Relaxed structures: Yb3SnO

In Yb3SnO, one Sn atom in 8 was replaced by Sb or Bi. All runs used one cell of 40 atoms, in which the atoms and the lattice relaxed.

Yb3SnO (Pm-3m), relaxed in r2SCAN (our DFT code) (doubtful):
{"group": "Pm-3m", "cell": {"a": 4.758}, "sites": [["O", "1b", 0.5, 0.5, 0.5], ["Sn", "1a", 0, 0, 0], ["Yb", "3c", 0, 0.5, 0.5]]}

Yb3SnO (Pm-3m), relaxed in PBEsol (our DFT code):
{"group": "Pm-3m", "cell": {"a": 4.704}, "sites": [["O", "1b", 0.5, 0.5, 0.5], ["Sn", "1a", 0, 0, 0], ["Yb", "3c", 0, 0.5, 0.5]]}

Yb3SnO (Pm-3m), relaxed in BEEF-vdW (VASP):
{"group": "Pm-3m", "cell": {"a": 4.769}, "sites": [["O", "1b", 0.5, 0.5, 0.5], ["Sn", "1a", 0, 0, 0], ["Yb", "3c", 0, 0.5, 0.5]]}

Yb3SnO (Pm-3m), relaxed in HSE06 (our DFT code):
{"group": "Pm-3m", "cell": {"a": 4.863}, "sites": [["O", "1b", 0.5, 0.5, 0.5], ["Sn", "1a", 0, 0, 0], ["Yb", "3c", 0, 0.5, 0.5]]}

Sb substituting for Sn in Yb3SnO (Pm-3m), 1 in 8, relaxed in r2SCAN (our DFT code):
{"group": "Pm-3m", "cell": {"a": 9.509}, "sites": [["O", "8g", 0.2494, 0.2494, 0.2494], ["Sb", "1a", 0, 0, 0], ["Sn", "1b", 0.5, 0.5, 0.5], ["Sn", "3c", 0, 0.5, 0.5], ["Sn", "3d", 0, 0, 0.5], ["Yb", "12i", 0, 0.2512, 0.2512], ["Yb", "12j", 0.2502, 0.2502, 0.5]]}

Sb substituting for Sn in Yb3SnO (Pm-3m), 1 in 8, relaxed in PBEsol (our DFT code):
{"group": "Pm-3m", "cell": {"a": 9.399}, "sites": [["O", "8g", 0.2496, 0.2496, 0.2496], ["Sb", "1a", 0, 0, 0], ["Sn", "1b", 0.5, 0.5, 0.5], ["Sn", "3c", 0, 0.5, 0.5], ["Sn", "3d", 0, 0, 0.5], ["Yb", "12i", 0, 0.2508, 0.2508], ["Yb", "12j", 0.2502, 0.2502, 0.5]]}

Sb substituting for Sn in Yb3SnO (Pm-3m), 1 in 8, relaxed in BEEF-vdW (VASP):
{"group": "Pm-3m", "cell": {"a": 9.532}, "sites": [["O", "8g", 0.2493, 0.2493, 0.2493], ["Sb", "1a", 0, 0, 0], ["Sn", "1b", 0.5, 0.5, 0.5], ["Sn", "3c", 0, 0.5, 0.5], ["Sn", "3d", 0, 0, 0.5], ["Yb", "12i", 0, 0.2525, 0.2525], ["Yb", "12j", 0.2505, 0.2505, 0.5]]}

Sb substituting for Sn in Yb3SnO (Pm-3m), 1 in 8, relaxed in HSE06 (our DFT code):
{"group": "Pm-3m", "cell": {"a": 9.72}, "sites": [["O", "8g", 0.2491, 0.2491, 0.2491], ["Sb", "1a", 0, 0, 0], ["Sn", "1b", 0.5, 0.5, 0.5], ["Sn", "3c", 0, 0.5, 0.5], ["Sn", "3d", 0, 0, 0.5], ["Yb", "12i", 0, 0.252, 0.252], ["Yb", "12j", 0.2504, 0.2504, 0.5]]}

Bi substituting for Sn in Yb3SnO (Pm-3m), 1 in 8, relaxed in r2SCAN (our DFT code) (doubtful):
{"group": "Pm-3m", "cell": {"a": 9.522}, "sites": [["Bi", "1a", 0, 0, 0], ["O", "8g", 0.2496, 0.2496, 0.2496], ["Sn", "1b", 0.5, 0.5, 0.5], ["Sn", "3c", 0, 0.5, 0.5], ["Sn", "3d", 0, 0, 0.5], ["Yb", "12i", 0, 0.2528, 0.2528], ["Yb", "12j", 0.2506, 0.2506, 0.5]]}

Bi substituting for Sn in Yb3SnO (Pm-3m), 1 in 8, relaxed in PBEsol (our DFT code):
{"group": "Pm-3m", "cell": {"a": 9.413}, "sites": [["Bi", "1a", 0, 0, 0], ["O", "8g", 0.2497, 0.2497, 0.2497], ["Sn", "1b", 0.5, 0.5, 0.5], ["Sn", "3c", 0, 0.5, 0.5], ["Sn", "3d", 0, 0, 0.5], ["Yb", "12i", 0, 0.2525, 0.2525], ["Yb", "12j", 0.2505, 0.2505, 0.5]]}

Bi substituting for Sn in Yb3SnO (Pm-3m), 1 in 8, relaxed in BEEF-vdW (VASP):
{"group": "Pm-3m", "cell": {"a": 9.543}, "sites": [["Bi", "1a", 0, 0, 0], ["O", "8g", 0.2496, 0.2496, 0.2496], ["Sn", "1b", 0.5, 0.5, 0.5], ["Sn", "3c", 0, 0.5, 0.5], ["Sn", "3d", 0, 0, 0.5], ["Yb", "12i", 0, 0.2534, 0.2534], ["Yb", "12j", 0.2507, 0.2507, 0.5]]}

Bi substituting for Sn in Yb3SnO (Pm-3m), 1 in 8, relaxed in HSE06 (our DFT code):
{"group": "Pm-3m", "cell": {"a": 9.732}, "sites": [["Bi", "1a", 0, 0, 0], ["O", "8g", 0.2494, 0.2494, 0.2494], ["Sn", "1b", 0.5, 0.5, 0.5], ["Sn", "3c", 0, 0.5, 0.5], ["Sn", "3d", 0, 0, 0.5], ["Yb", "12i", 0, 0.2531, 0.2531], ["Yb", "12j", 0.2507, 0.2507, 0.5]]}
